Relaxed structures: HgB2CGe

In HgB2CGe, every Ge atom was replaced by Si or Sn. Each began in the structure of HgB2CGe, and the atoms and the lattice relaxed within its symmetry.

HgB2CGe (Pmn21), unstable to distortion according to a learned potential, relaxed in PBEsol (VASP):
{"group": "Pmn2_1", "cell": {"a": 2.833, "b": 11.266, "c": 4.546}, "sites": [["B", "2a", 0, 0.0082, 0.4949], ["B", "2a", 0, 0.5935, 0.7059], ["C", "2a", 0, 0.9786, 0.8358], ["Ge", "2a", 0, 0.5531, 0.2136], ["Hg", "2a", 0, 0.7851, 0.7498]]}

HgB2CSn (Pmn21), held on the lattice of HgB2CGe, relaxed in PBEsol (VASP):
{"group": "Pmn2_1", "cell": {"a": 2.832, "b": 11.268, "c": 4.547}, "sites": [["B", "2a", 0, 0.0096, 0.5352], ["B", "2a", 0, 0.6047, 0.6785], ["C", "2a", 0, 0.9801, 0.8749], ["Hg", "2a", 0, 0.7952, 0.729], ["Sn", "2a", 0, 0.5775, 0.1825]]}
